Crystal record: ZnHg3Cd4Te8 (C2)

ZnHg3Cd4Te8 was modelled from MgCdTe2 (P-4m2; itself made from CdTe by substitution) by replacing Mg by Zn, then relaxing it anew from a structure of space group I-42d, then replacing 75% of the Zn by Hg in an ordered pattern.

Method
We optimised the atoms and lattice with plane-wave PBEsol in VASP, keeping the symmetry. For comparison we relaxed it with the machine-learned potential PET-OMat-S.

Computing times, on virtual CPUs of a shared server
Method | k-points | One run
PBEsol (VASP) | 3×3×3 | 5 min on 2 CPUs
PET-OMat-S | n/a | under 1 s on 1 CPU
One run is the wall time to compute the 16-atom cell from scratch, at fixed geometry with those k-points, plus any analysis of its bands, orbitals and charges, which differs between methods.

Spin-orbit coupling is left out of the properties listed below, though the crystal holds Hg and Te.

Properties
Property | PBEsol | PET-OMat-S
Band gap (eV) | 0.11 | n/a
Formation energy (eV/atom) | −0.284 | −0.343
Volume per atom (Å³) | 33.50 | 35.66
Bulk modulus (GPa) | n/a | 34

The PBEsol gap is so narrow that the bands may be crossed or inverted.

Stability
At 0 K, PET-OMat-S finds no imaginary vibration in a supercell of 64 atoms. Its PBEsol energy of mixing from ZnCdTe2 and HgCdTe2 in the I-42d structure is +4 meV/atom.

Structure
The crystal is monoclinic, C2 (No. 5), with a = 9.124 Å, b = 12.879 Å, c = 9.122 Å, β = 90.0°. Its sites are Hg 4c (0.249, 0.2502, 0.256), 2a (0, 0.0013, 0); Zn 2b (0, 0.4988, 1/2); Cd 4c (0.248, 0.2498, 0.746), 2a (0, 0.4992, 0), 2b (0, 0.0011, 1/2); Te 4c (0.000, 0.3802, 0.738), 4c (0.001, 0.8751, 0.250), 4c (0.261, 0.1171, 0.501), 4c (0.250, 0.1274, 0.000). Zn has 4 Te at 2.66 Å; Cd has 4 Te at 2.80 to 2.84 Å; Hg has 4 Te at 2.80 to 2.82 Å.